Co7Pd2Ni (P3m1)

The starting structure is that of Co (P6_3/mmc), with 1/5 of the Co replaced by Pd and 1/10 of the Co replaced by Ni in one ordered arrangement.

How was it computed?
Our DFT code relaxed the cell in PBEsol, with our DFT code's soft PAW datasets, plane waves to 420 eV, Gaussian smearing of 0.1 eV. That geometry also served for r2SCAN (Quantum ESPRESSO). A copy was also relaxed with the machine-learned potential PET-OMat-S.

Computing times, on virtual CPUs of a shared AMD EPYC server
Method | k-points | One run
PBEsol (our DFT code) | 14×14×2 | 1.6 min on 2 CPUs
r2SCAN (Quantum ESPRESSO) | 14×14×2 | not given
HSE06 (our DFT code) | 13×13×2 | 3.9 min on 16 CPUs
PET-OMat-S | n/a | under 1 s on 1 CPU
One run is the wall time to compute the 10-atom cell from scratch, at fixed geometry with those k-points, plus any analysis of its bands, orbitals and charges, which differs between methods.

The density of states is a broadened average over interpolated bands, and can be 20% or more from the value at the Fermi level itself. Bulk Co7Pd2Ni was computed with parallel spins. At its relaxed geometry under PBEsol, one antiparallel start ends within 15 meV per magnetic atom, so the true order is left open.

Where are the atoms?
data_Co7Pd2Ni
_symmetry_space_group_name_H-M 'P3m1'
_symmetry_Int_Tables_number 156
_cell_length_a 2.547
_cell_length_b 2.547
_cell_length_c 20.312
_cell_angle_alpha 90
_cell_angle_beta 90
_cell_angle_gamma 120
loop_
_atom_site_label
_atom_site_fract_x
_atom_site_fract_y
_atom_site_fract_z
Co1 0.3333 0.6667 0.1574
Co2 0 0 0.2512
Co3 0.3333 0.6667 0.3486
Co4 0 0 0.4425
Co5 0 0 0.6568
Co6 0 0 0.849
Co7 0.3333 0.6667 0.9424
Ni1 0.3333 0.6667 0.7523
Pd1 0 0 0.05
Pd2 0.3333 0.6667 0.5497

What is known of its stability?
At 0 K, PBEsol finds no imaginary vibration at the zone centre. In PBEsol it is unstable against its elements.

What does the calculation predict?
Property | Method and value
Formation energy (eV/atom) | PBEsol gives 0.077, PET-OMat-S gives 0.062
Bulk modulus (GPa) | PET-OMat-S gives 178
Density of states within 0.4 eV of E_F (states/eV per atom) | PBEsol gives 0.97, r2SCAN gives 0.75

The hybrid HSE06 in our DFT code disagrees on the density of states within 0.4 eV of E_F, giving 0.34 states/eV per atom.